Relaxed structures: VWS3Se

In VWS3Se, every W atom was replaced by Mo or Sn. Each began in the structure of VWS3Se, and the atoms and the lattice relaxed within its symmetry.

VWS3Se (P3m1), spin-polarized, relaxed in rVV10 (our DFT code):
{"group": "P3m1", "cell": {"a": 3.252, "c": 24.776}, "sites": [["S", "1b", "1/3", "2/3", 0.4462], ["S", "1b", "1/3", "2/3", 0.8095], ["S", "1b", "1/3", "2/3", 0.9291], ["S", "1c", "2/3", "1/3", 0.1873], ["S", "1c", "2/3", "1/3", 0.568], ["S", "1c", "2/3", "1/3", 0.6878], ["Se", "1b", "1/3", "2/3", 0.3131], ["Se", "1c", "2/3", "1/3", 0.0541], ["V", "1b", "1/3", "2/3", 0.628], ["V", "1c", "2/3", "1/3", 0.869], ["W", "1b", "1/3", "2/3", 0.1245], ["W", "1c", "2/3", "1/3", 0.3835]]}

VMoS3Se (P3m1), spin-polarized, relaxed in rVV10 (our DFT code):
{"group": "P3m1", "cell": {"a": 3.252, "c": 24.723}, "sites": [["Mo", "1b", "1/3", "2/3", 0.1249], ["Mo", "1c", "2/3", "1/3", 0.3834], ["S", "1b", "1/3", "2/3", 0.4458], ["S", "1b", "1/3", "2/3", 0.8095], ["S", "1b", "1/3", "2/3", 0.9294], ["S", "1c", "2/3", "1/3", 0.1875], ["S", "1c", "2/3", "1/3", 0.5675], ["S", "1c", "2/3", "1/3", 0.6875], ["Se", "1b", "1/3", "2/3", 0.3131], ["Se", "1c", "2/3", "1/3", 0.0546], ["V", "1b", "1/3", "2/3", 0.6275], ["V", "1c", "2/3", "1/3", 0.8692]]}

VMoS3Se (P3m1), spin-polarized, relaxed in r2SCAN+D3(BJ) (VASP):
{"group": "P3m1", "cell": {"a": 3.205, "c": 24.64}, "sites": [["Mo", "1b", "1/3", "2/3", 0.1255], ["Mo", "1c", "2/3", "1/3", 0.3826], ["S", "1b", "1/3", "2/3", 0.4444], ["S", "1b", "1/3", "2/3", 0.8106], ["S", "1b", "1/3", "2/3", 0.9298], ["S", "1c", "2/3", "1/3", 0.1875], ["S", "1c", "2/3", "1/3", 0.567], ["S", "1c", "2/3", "1/3", 0.6862], ["Se", "1b", "1/3", "2/3", 0.3134], ["Se", "1c", "2/3", "1/3", 0.0564], ["V", "1b", "1/3", "2/3", 0.6265], ["V", "1c", "2/3", "1/3", 0.8701]]}

VMoS3Se (P3m1), spin-polarized, relaxed in HSE06+D3(BJ) (our DFT code):
{"group": "P3m1", "cell": {"a": 3.144, "c": 23.823}, "sites": [["Mo", "1b", "1/3", "2/3", 0.1256], ["Mo", "1c", "2/3", "1/3", 0.3819], ["S", "1b", "1/3", "2/3", 0.4459], ["S", "1b", "1/3", "2/3", 0.8094], ["S", "1b", "1/3", "2/3", 0.9322], ["S", "1c", "2/3", "1/3", 0.1897], ["S", "1c", "2/3", "1/3", 0.5652], ["S", "1c", "2/3", "1/3", 0.688], ["Se", "1b", "1/3", "2/3", 0.3106], ["Se", "1c", "2/3", "1/3", 0.0543], ["V", "1b", "1/3", "2/3", 0.6265], ["V", "1c", "2/3", "1/3", 0.8708]]}

VSnS3Se (P3m1), spin-polarized, relaxed in rVV10 (our DFT code):
{"group": "P3m1", "cell": {"a": 3.505, "c": 23.954}, "sites": [["S", "1b", "1/3", "2/3", 0.4549], ["S", "1b", "1/3", "2/3", 0.8081], ["S", "1b", "1/3", "2/3", 0.9264], ["S", "1c", "2/3", "1/3", 0.1912], ["S", "1c", "2/3", "1/3", 0.5709], ["S", "1c", "2/3", "1/3", 0.6894], ["Se", "1b", "1/3", "2/3", 0.3081], ["Se", "1c", "2/3", "1/3", 0.0442], ["Sn", "1b", "1/3", "2/3", 0.1225], ["Sn", "1c", "2/3", "1/3", 0.3868], ["V", "1b", "1/3", "2/3", 0.6303], ["V", "1c", "2/3", "1/3", 0.8672]]}

VSnS3Se (P3m1), spin-polarized, relaxed in r2SCAN+D3(BJ) (VASP):
{"group": "P3m1", "cell": {"a": 3.463, "c": 23.84}, "sites": [["S", "1b", "1/3", "2/3", 0.4545], ["S", "1b", "1/3", "2/3", 0.8086], ["S", "1b", "1/3", "2/3", 0.9258], ["S", "1c", "2/3", "1/3", 0.1868], ["S", "1c", "2/3", "1/3", 0.572], ["S", "1c", "2/3", "1/3", 0.6893], ["Se", "1b", "1/3", "2/3", 0.3129], ["Se", "1c", "2/3", "1/3", 0.045], ["Sn", "1b", "1/3", "2/3", 0.1195], ["Sn", "1c", "2/3", "1/3", 0.3876], ["V", "1b", "1/3", "2/3", 0.6308], ["V", "1c", "2/3", "1/3", 0.867]]}

VSnS3Se (P3m1), spin-polarized, relaxed in HSE06+D3(BJ) (our DFT code):
{"group": "P3m1", "cell": {"a": 3.429, "c": 22.951}, "sites": [["S", "1b", "1/3", "2/3", 0.4565], ["S", "1b", "1/3", "2/3", 0.8075], ["S", "1b", "1/3", "2/3", 0.9277], ["S", "1c", "2/3", "1/3", 0.1886], ["S", "1c", "2/3", "1/3", 0.5707], ["S", "1c", "2/3", "1/3", 0.6909], ["Se", "1b", "1/3", "2/3", 0.3107], ["Se", "1c", "2/3", "1/3", 0.0427], ["Sn", "1b", "1/3", "2/3", 0.1191], ["Sn", "1c", "2/3", "1/3", 0.3875], ["V", "1b", "1/3", "2/3", 0.6309], ["V", "1c", "2/3", "1/3", 0.8673]]}
